Relaxed structures: BaSrZr2O6

The crystal structure of BaSrZr2O6 was changed from Amm2 to P4/mmm or Cmmm. The composition was held, and the atoms and the lattice relaxed within each structure's symmetry.

BaSrZr2O6 (Cmmm), unstable to distortion according to a learned potential, relaxed in PBEsol (VASP):
{"group": "Cmmm", "cell": {"a": 8.246, "b": 8.301, "c": 4.184}, "sites": [["Ba", "2d", 0, 0, 0.5], ["O", "4f", 0.25, 0.25, 0.5], ["O", "4g", 0.2108, 0.5, 0], ["O", "4i", 0, 0.2172, 0], ["Sr", "2c", 0, 0.5, 0.5], ["Zr", "4e", 0.25, 0.25, 0]]}
